Relaxed structures: Ca4Zn2Al

In Ca4Zn2Al, every Ca atom was replaced by Y, Ba or La. Each began in the structure of Ca4Zn2Al, and the atoms and the lattice relaxed within its symmetry.

Y4Zn2Al (R-3m), relaxed in PBEsol:
{"group": "R-3m", "cell": {"a": 4.943, "c": 23.916}, "sites": [["Al", "3a", 0, 0, 0], ["Y", "6c", 0, 0, 0.1295], ["Y", "6c", 0, 0, 0.3823], ["Zn", "6c", 0, 0, 0.2556]]}

Y4Zn2Al (R-3m), relaxed in HSE06:
{"group": "R-3m", "cell": {"a": 5.034, "c": 24.495}, "sites": [["Al", "3a", 0, 0, 0], ["Y", "6c", 0, 0, 0.1277], ["Y", "6c", 0, 0, 0.38], ["Zn", "6c", 0, 0, 0.254]]}

Ba4Zn2Al (R-3m), relaxed in PBEsol:
{"group": "R-3m", "cell": {"a": 5.669, "c": 27.688}, "sites": [["Al", "3a", 0, 0, 0], ["Ba", "6c", 0, 0, 0.1237], ["Ba", "6c", 0, 0, 0.3764], ["Zn", "6c", 0, 0, 0.2545]]}

Ba4Zn2Al (R-3m), relaxed in HSE06:
{"group": "R-3m", "cell": {"a": 5.839, "c": 28.747}, "sites": [["Al", "3a", 0, 0, 0], ["Ba", "6c", 0, 0, 0.1223], ["Ba", "6c", 0, 0, 0.3743], ["Zn", "6c", 0, 0, 0.254]]}

Y4Zn2Al (R-3m), held on the lattice of Ca4Zn2Al, relaxed in r2SCAN:
{"group": "R-3m", "cell": {"a": 5.164, "c": 25.365}, "sites": [["Al", "3a", 0, 0, 0], ["Y", "6c", 0, 0, 0.1255], ["Y", "6c", 0, 0, 0.3769], ["Zn", "6c", 0, 0, 0.2512]]}

Y4Zn2Al (R-3m), held on the lattice of Ca4Zn2Al, relaxed in PBEsol:
{"group": "R-3m", "cell": {"a": 5.108, "c": 25.045}, "sites": [["Al", "3a", 0, 0, 0], ["Y", "6c", 0, 0, 0.1261], ["Y", "6c", 0, 0, 0.3778], ["Zn", "6c", 0, 0, 0.2525]]}

Y4Zn2Al (R-3m), held on the lattice of Ca4Zn2Al, relaxed in HSE06:
{"group": "R-3m", "cell": {"a": 5.23, "c": 25.779}, "sites": [["Al", "3a", 0, 0, 0], ["Y", "6c", 0, 0, 0.1241], ["Y", "6c", 0, 0, 0.3752], ["Zn", "6c", 0, 0, 0.2511]]}
